Relaxed structures: Ti2VAu

In Ti2VAu, every Ti atom was replaced by Nb or Hf. Each began in the structure of Ti2VAu, and the atoms and the lattice relaxed within its symmetry.

Ti2VAu (P4/mmm), relaxed in WC (GPAW):
{"group": "P4/mmm", "cell": {"a": 3.144, "c": 6.294}, "sites": [["Au", "1d", 0.5, 0.5, 0.5], ["Ti", "2g", 0, 0, 0.2292], ["V", "1c", 0.5, 0.5, 0]]}

Ti2VAu (P4/mmm), relaxed in mBEEF (VASP):
{"group": "P4/mmm", "cell": {"a": 3.155, "c": 6.276}, "sites": [["Au", "1d", 0.5, 0.5, 0.5], ["Ti", "2g", 0, 0, 0.2312], ["V", "1c", 0.5, 0.5, 0]]}

Nb2VAu (P4/mmm), relaxed in mBEEF (VASP):
{"group": "P4/mmm", "cell": {"a": 3.236, "c": 6.247}, "sites": [["Au", "1d", 0.5, 0.5, 0.5], ["Nb", "2g", 0, 0, 0.2271], ["V", "1c", 0.5, 0.5, 0]]}

Hf2VAu (P4/mmm), relaxed in r2SCAN (our DFT code):
{"group": "P4/mmm", "cell": {"a": 3.283, "c": 6.833}, "sites": [["Au", "1d", 0.5, 0.5, 0.5], ["Hf", "2g", 0, 0, 0.2335], ["V", "1c", 0.5, 0.5, 0]]}

Hf2VAu (P4/mmm), relaxed in PBEsol (our DFT code):
{"group": "P4/mmm", "cell": {"a": 3.256, "c": 6.774}, "sites": [["Au", "1d", 0.5, 0.5, 0.5], ["Hf", "2g", 0, 0, 0.2331], ["V", "1c", 0.5, 0.5, 0]]}

Hf2VAu (P4/mmm), relaxed in WC (GPAW):
{"group": "P4/mmm", "cell": {"a": 3.27, "c": 6.785}, "sites": [["Au", "1d", 0.5, 0.5, 0.5], ["Hf", "2g", 0, 0, 0.2332], ["V", "1c", 0.5, 0.5, 0]]}

Hf2VAu (P4/mmm), relaxed in mBEEF (VASP):
{"group": "P4/mmm", "cell": {"a": 3.239, "c": 6.809}, "sites": [["Au", "1d", 0.5, 0.5, 0.5], ["Hf", "2g", 0, 0, 0.2334], ["V", "1c", 0.5, 0.5, 0]]}

Hf2VAu (P4/mmm), held on the lattice of Ti2VAu, relaxed in r2SCAN (our DFT code):
{"group": "P4/mmm", "cell": {"a": 3.159, "c": 6.335}, "sites": [["Au", "1d", 0.5, 0.5, 0.5], ["Hf", "2g", 0, 0, 0.2341], ["V", "1c", 0.5, 0.5, 0]]}

Hf2VAu (P4/mmm), held on the lattice of Ti2VAu, relaxed in PBEsol (our DFT code):
{"group": "P4/mmm", "cell": {"a": 3.137, "c": 6.265}, "sites": [["Au", "1d", 0.5, 0.5, 0.5], ["Hf", "2g", 0, 0, 0.2338], ["V", "1c", 0.5, 0.5, 0]]}

Hf2VAu (P4/mmm), held on the lattice of Ti2VAu, relaxed in WC (GPAW):
{"group": "P4/mmm", "cell": {"a": 3.144, "c": 6.293}, "sites": [["Au", "1d", 0.5, 0.5, 0.5], ["Hf", "2g", 0, 0, 0.2338], ["V", "1c", 0.5, 0.5, 0]]}

Hf2VAu (P4/mmm), held on the lattice of Ti2VAu, relaxed in mBEEF (VASP):
{"group": "P4/mmm", "cell": {"a": 3.155, "c": 6.277}, "sites": [["Au", "1d", 0.5, 0.5, 0.5], ["Hf", "2g", 0, 0, 0.2347], ["V", "1c", 0.5, 0.5, 0]]}
